Relaxed structures: Co8BC3

In Co8BC3, the spins of the Co atoms were started parallel, alternating in sign from one plane of Co to the next, or absent. Indices refer to the conventional cell of the ordered crystal (C2/m). The atoms, the lattice and the sizes of the moments relaxed in each state.

Co8BC3 (C2/m), spins ferromagnetic, relaxed in PBEsol:
{"group": "C2/m", "cell": {"a": 8.46, "b": 5.746, "c": 6.049, "beta": 133.58}, "sites": [["B", "2a", 0, 0, 0], ["C", "2b", 0, 0.5, 0], ["C", "4h", 0, 0.2494, 0.5], ["Co", "4i", 0.1877, 0.5, 0.7414], ["Co", "4i", 0.191, 0, 0.7492], ["Co", "8j", 0.0582, 0.2581, 0.253]]}

Co8BC3 (C2/m), spins ferromagnetic, relaxed in r2SCAN (doubtful):
{"group": "C2/m", "cell": {"a": 8.516, "b": 5.792, "c": 6.145, "beta": 133.63}, "sites": [["B", "2a", 0, 0, 0], ["C", "2b", 0, 0.5, 0], ["C", "4h", 0, 0.2482, 0.5], ["Co", "4i", 0.1912, 0.5, 0.6407], ["Co", "4i", 0.1962, 0, 0.6494], ["Co", "8j", 0.0499, 0.2576, 0.8509]]}

Co8BC3 (C2/m), spins alternating (001) planes, relaxed in PBEsol:
{"group": "C2/m", "cell": {"a": 8.46, "b": 5.746, "c": 6.049, "beta": 133.58}, "sites": [["B", "2a", 0, 0, 0], ["C", "2b", 0, 0.5, 0], ["C", "4h", 0, 0.2494, 0.5], ["Co", "4i", 0.1877, 0.5, 0.7414], ["Co", "4i", 0.191, 0, 0.7492], ["Co", "8j", 0.0582, 0.2581, 0.253]]}

Co8BC3 (C2/m), spins alternating (010) planes, relaxed in PBEsol:
{"group": "C2/m", "cell": {"a": 8.46, "b": 5.747, "c": 6.049, "beta": 133.58}, "sites": [["B", "2a", 0, 0, 0], ["C", "2b", 0, 0.5, 0], ["C", "4h", 0, 0.2494, 0.5], ["Co", "4i", 0.1877, 0.5, 0.7414], ["Co", "4i", 0.191, 0, 0.7493], ["Co", "8j", 0.0582, 0.2581, 0.253]]}

Co8BC3 (C2/m), no spin, relaxed in PBEsol:
{"group": "C2/m", "cell": {"a": 8.456, "b": 5.746, "c": 6.049, "beta": 133.56}, "sites": [["B", "2a", 0, 0, 0], ["C", "2b", 0, 0.5, 0], ["C", "4h", 0, 0.2494, 0.5], ["Co", "4i", 0.1876, 0.5, 0.7413], ["Co", "4i", 0.191, 0, 0.7493], ["Co", "8j", 0.0583, 0.2581, 0.253]]}

Co8BC3 (C2/m), no spin, relaxed in r2SCAN:
{"group": "C2/m", "cell": {"a": 8.486, "b": 5.773, "c": 6.061, "beta": 133.6}, "sites": [["B", "2a", 0, 0, 0], ["C", "2b", 0, 0.5, 0], ["C", "4h", 0, 0.2495, 0.5], ["Co", "4i", 0.1883, 0.5, 0.7414], ["Co", "4i", 0.1912, 0, 0.7486], ["Co", "8j", 0.0573, 0.2579, 0.252]]}
